Relaxed structures: Ag2MnF5

In Ag2MnF5, one Ag atom in 8 was replaced by Mg or Hg. All runs used one cell of 32 atoms, in which the atoms and the lattice relaxed.

Ag2MnF5 (C2/c), spin-polarized, relaxed in HSE06:
{"group": "C2/c", "cell": {"a": 11.253, "b": 5.553, "c": 8.101, "beta": 111.73}, "sites": [["Ag", "8f", 0.1522, 0.4679, 0.8231], ["F", "4e", 0, 0.1184, 0.75], ["F", "8f", 0.1191, 0.2376, 0.5214], ["F", "8f", 0.1339, 0.217, 0.1033], ["Mn", "4a", 0, 0, 0]]}

Ag2MnF5 (started in C2/c), spin-polarized, relaxed in PBEsol (doubtful: it relaxed to a cell whose proportions differ from the given one's by over 8%):
{"group": "P-1", "cell": {"a": 5.45, "b": 6.035, "c": 8.101, "alpha": 110.25, "beta": 90.0, "gamma": 116.84}, "sites": [["Ag", "2i", 0.3323, 0.7148, 0.1801], ["Ag", "2i", 0.3825, 0.7149, 0.6801], ["F", "2i", 0.0853, 0.7205, 0.8978], ["F", "2i", 0.1041, 0.0001, 0.25], ["F", "2i", 0.1159, 0.7467, 0.4685], ["F", "2i", 0.3647, 0.2795, 0.6023], ["F", "2i", 0.3692, 0.2533, 0.0314], ["Mn", "1a", 0, 0, 0], ["Mn", "1b", 0, 0, 0.5]]}

Ag2MnF5 (C2/c), spin-polarized, relaxed in r2SCAN:
{"group": "C2/c", "cell": {"a": 10.827, "b": 5.46, "c": 8.101, "beta": 112.87}, "sites": [["Ag", "8f", 0.1458, 0.4721, 0.8248], ["F", "4e", 0, 0.0963, 0.75], ["F", "8f", 0.1303, 0.2365, 0.5374], ["F", "8f", 0.1356, 0.2347, 0.098], ["Mn", "4a", 0, 0, 0]]}

Ag2MnF5 (C2/c), spin-polarized, relaxed in r2SCAN+rVV10:
{"group": "C2/c", "cell": {"a": 10.718, "b": 5.402, "c": 8.088, "beta": 113.2}, "sites": [["Ag", "8f", 0.1452, 0.473, 0.8255], ["F", "4e", 0, 0.0875, 0.75], ["F", "8f", 0.1331, 0.2372, 0.5425], ["F", "8f", 0.1357, 0.2405, 0.0955], ["Mn", "4a", 0, 0, 0]]}

Mg substituting for Ag in Ag2MnF5 (C2/c), 1 in 8, spin-polarized, relaxed in HSE06:
32
Lattice="5.6803 -2.789 0.0972 -2.553 -2.7143 -7.4931 3.0157 5.4531 -7.4043" pbc="T T T"
F 5.516 -0.788 -12.893
F 3.605 1.15 -11.947
F 3.271 -1.358 -11.438
Mn 4.602 -0.173 -11.073
F 5.961 1.01 -10.713
F 5.549 -1.551 -10.134
Ag 2.293 2.483 -9.855
Ag 2.303 -2.825 -9.723
F 3.599 0.526 -9.369
F -1.432 -1.51 -9.194
Mg -0.191 0.028 -8.643
Ag 5.399 2.438 -8.608
F 1.216 -1.241 -8.232
F 7.752 1.566 -8.172
F 1.252 1.25 -7.833
F 4.109 -1.797 -7.643
F 1.935 -4.181 -7.524
Mn 2.915 -0.099 -7.48
Mn -2.417 -2.63 -7.435
F 4.483 4.277 -7.267
F 4.378 1.21 -6.787
F -1.34 -1.483 -6.457
Ag 6.437 0.139 -6.153
Ag 0.863 -2.55 -6.101
F 2.34 -0.683 -5.525
Ag 3.935 2.849 -5.116
Ag 3.846 -2.55 -4.809
F 6.111 -1.52 -4.36
F 0.23 -1.137 -3.681
Mn 1.6 0.076 -3.655
F 2.968 1.279 -3.616
F 2.703 -1.204 -2.855

Mg substituting for Ag in Ag2MnF5 (C2/c), 1 in 8, spin-polarized, relaxed in PBEsol (doubtful: it relaxed to a cell whose proportions differ from the given one's by over 8%):
32
Lattice="5.5113 -2.8054 -0.0084 -2.317 -2.6744 -7.3501 3.0031 5.3614 -7.3488" pbc="T T T"
F 5.597 -0.749 -12.805
F 3.554 1.06 -11.876
F 3.355 -1.478 -11.419
Mn 4.615 -0.219 -11.013
F 5.903 1.043 -10.638
F 0.101 1.267 -10.062
Ag 2.505 2.442 -9.664
Ag 2.441 -2.757 -9.631
F 3.538 0.371 -9.319
F -1.272 -1.486 -9.077
Ag 5.247 2.408 -8.654
Mg -0.012 0.002 -8.51
F 7.53 1.473 -8.226
F 1.349 -1.305 -8.065
F 1.426 1.222 -7.705
F 2.005 -4.127 -7.487
F 4.158 -1.833 -7.547
Mn 3.026 -0.149 -7.391
Mn -2.188 -2.581 -7.314
F 4.432 4.156 -7.228
F 4.491 1.167 -6.807
F -1.058 -1.445 -6.374
Ag 6.499 0.043 -6.149
Ag 1.064 -2.581 -5.963
F 2.435 -0.619 -5.465
Ag 3.711 2.711 -5.22
Ag 3.703 -2.621 -4.87
F 5.896 -1.59 -4.481
F 0.229 -1.196 -3.698
Mn 1.563 0.065 -3.635
F 2.909 1.32 -3.548
F 2.672 -1.196 -2.823

Mg substituting for Ag in Ag2MnF5 (C2/c), 1 in 8, spin-polarized, relaxed in r2SCAN:
32
Lattice="5.5394 -2.8369 0.0619 -2.3261 -2.5154 -7.2838 2.9609 5.4929 -7.4293" pbc="T T T"
F 5.48 -0.57 -12.784
F 3.471 1.334 -11.813
F 3.285 -1.245 -11.37
Mn 4.575 -0.007 -11.015
F 5.882 1.236 -10.682
F 0.084 1.473 -10.168
Ag 2.433 2.586 -9.804
Ag 2.505 -2.605 -9.516
F 3.616 0.524 -9.288
F -1.309 -1.414 -8.963
Mg 0.066 0.111 -8.684
Ag 5.246 2.552 -8.647
F 7.506 1.552 -8.259
F 1.32 -1.19 -7.933
F 1.459 1.335 -7.839
F 4.23 -1.755 -7.64
F 1.972 -4.016 -7.356
Mn 3.05 -0.059 -7.375
F 4.358 4.279 -7.266
Mn -2.239 -2.436 -7.235
F 4.454 1.317 -6.76
F -1.169 -1.309 -6.227
Ag 6.38 0.044 -6.193
Ag 0.997 -2.425 -5.868
F 2.534 -0.413 -5.379
Ag 3.637 2.807 -5.165
Ag 3.727 -2.449 -4.756
F 5.994 -1.483 -4.324
F 0.287 -1.115 -3.726
Mn 1.603 0.155 -3.561
F 2.914 1.471 -3.284
F 2.702 -1.138 -2.783

Mg substituting for Ag in Ag2MnF5 (C2/c), 1 in 8, spin-polarized, relaxed in r2SCAN+rVV10:
32
Lattice="5.5004 -2.8673 0.0517 -2.2478 -2.4465 -7.2255 2.9056 5.4553 -7.421" pbc="T T T"
F 5.466 -0.543 -12.731
F 3.428 1.344 -11.761
F 3.273 -1.252 -11.362
Mn 4.548 -0.011 -10.987
F 5.843 1.236 -10.651
F 0.096 1.497 -10.116
Ag 2.429 2.564 -9.781
Ag 2.563 -2.549 -9.461
F 3.586 0.46 -9.267
F -1.263 -1.366 -8.908
Mg 0.121 0.132 -8.635
Ag 5.18 2.534 -8.65
F 7.398 1.474 -8.249
F 1.341 -1.187 -7.854
F 1.511 1.342 -7.814
F 4.273 -1.749 -7.569
F 2.003 -3.974 -7.322
Mn 3.071 -0.068 -7.331
F 4.285 4.238 -7.259
Mn -2.173 -2.369 -7.184
F 4.437 1.346 -6.755
F -1.096 -1.238 -6.191
Ag 6.293 -0.012 -6.214
Ag 1.036 -2.403 -5.812
F 2.574 -0.369 -5.334
Ag 3.529 2.77 -5.164
Ag 3.728 -2.429 -4.736
F 5.983 -1.498 -4.321
F 0.279 -1.098 -3.716
Mn 1.604 0.157 -3.542
F 2.919 1.468 -3.229
F 2.687 -1.146 -2.767

Hg substituting for Ag in Ag2MnF5 (C2/c), 1 in 8, spin-polarized, relaxed in PBEsol (doubtful: it relaxed to a cell whose proportions differ from the given one's by over 8%):
32
Lattice="5.3123 -2.7291 -0.0223 -2.4194 -3.0116 -7.4217 3.1288 5.6369 -7.2718" pbc="T T T"
F 4.999 -0.685 -13.208
F 3.337 1.33 -11.855
F 3.254 -1.229 -11.363
Mn 4.52 0.091 -11.151
F 5.79 1.412 -11.024
F 0.522 1.589 -10.685
Ag 2.394 -2.987 -9.744
Ag 2.437 2.604 -9.705
F 3.956 0.537 -9.192
Hg -0.438 -0.214 -8.725
Ag 5.032 2.651 -8.673
F 7.158 1.692 -8.206
F 1.999 -1.21 -8.047
F 1.713 -4.454 -7.704
F 1.883 1.448 -7.62
Mn 3.083 0.077 -7.278
Mn 3.033 5.484 -7.28
F 4.09 4.036 -6.974
F 4.338 -1.172 -6.721
F -1.358 -2.144 -6.468
F 4.236 1.33 -6.528
Ag 0.994 -2.627 -6.188
Ag 6.295 0.11 -5.852
F 2.052 -0.543 -5.551
Ag 3.665 -2.734 -5.161
Ag 3.629 2.911 -4.819
F 5.68 -1.533 -4.198
F 0.196 -1.389 -3.833
Mn 1.54 -0.14 -3.624
F 2.926 1.063 -3.479
F 2.706 -1.42 -2.964
F 0.806 0.143 -1.545

Hg substituting for Ag in Ag2MnF5 (C2/c), 1 in 8, spin-polarized, relaxed in r2SCAN:
32
Lattice="5.3433 -2.7241 -0.0175 -2.4542 -3.0334 -7.4147 3.1639 5.6721 -7.2595" pbc="T T T"
F 5.004 -0.646 -13.186
Ag 1.225 -0.098 -12.196
F 3.352 1.358 -11.832
F 3.274 -1.223 -11.337
Mn 4.538 0.109 -11.128
F 5.815 1.43 -10.99
F 0.511 1.595 -10.678
Ag 2.396 -3.007 -9.739
Ag 2.441 2.613 -9.72
F 3.981 0.557 -9.172
Hg -0.428 -0.225 -8.692
Ag 5.089 2.679 -8.64
F 7.239 1.683 -8.166
F 2.067 -1.245 -8.03
F 1.668 -4.507 -7.729
F 1.885 1.44 -7.622
Mn 3.112 0.089 -7.269
Mn 8.396 2.79 -7.283
F 4.142 4.105 -6.929
F 4.388 -1.129 -6.688
F -1.45 -2.134 -6.459
F 4.247 1.382 -6.537
Ag 0.941 -2.613 -6.217
Ag 6.33 0.14 -5.858
F 2.063 -0.54 -5.552
Ag 3.698 -2.713 -5.12
F 5.729 -1.513 -4.17
F 0.203 -1.389 -3.843
Mn 1.555 -0.141 -3.624
F 2.95 1.056 -3.488
F 2.72 -1.435 -2.976
F 0.794 0.12 -1.545

Hg substituting for Ag in Ag2MnF5 (C2/c), 1 in 8, spin-polarized, relaxed in r2SCAN+rVV10:
32
Lattice="5.2762 -2.658 -0.0436 -2.4282 -3.0408 -7.3496 3.209 5.6347 -7.2017" pbc="T T T"
F 4.992 -0.624 -13.088
Ag 1.266 -0.118 -12.097
F 3.373 1.368 -11.754
F 3.281 -1.223 -11.251
Mn 4.546 0.11 -11.049
F 5.832 1.421 -10.902
F 0.565 1.519 -10.557
Ag 2.402 -2.997 -9.664
Ag 2.483 2.603 -9.67
F 4.004 0.552 -9.105
Hg -0.366 -0.273 -8.573
Ag 5.094 2.692 -8.583
F 7.227 1.687 -8.118
F 2.101 -1.246 -7.989
F 1.588 -4.465 -7.7
F 1.894 1.442 -7.602
Mn 3.127 0.106 -7.23
Mn 8.36 2.823 -7.246
F 4.202 4.105 -6.852
F 4.401 -1.098 -6.639
F 4.254 1.411 -6.506
F -1.471 -2.111 -6.384
Ag 0.909 -2.572 -6.203
Ag 6.324 0.174 -5.84
F 2.056 -0.491 -5.533
Ag 3.639 -2.664 -5.095
F 5.654 -1.436 -4.156
F 0.21 -1.382 -3.848
Mn 1.553 -0.128 -3.603
F 2.941 1.072 -3.457
F 2.725 -1.428 -2.982
F 0.776 0.116 -1.543
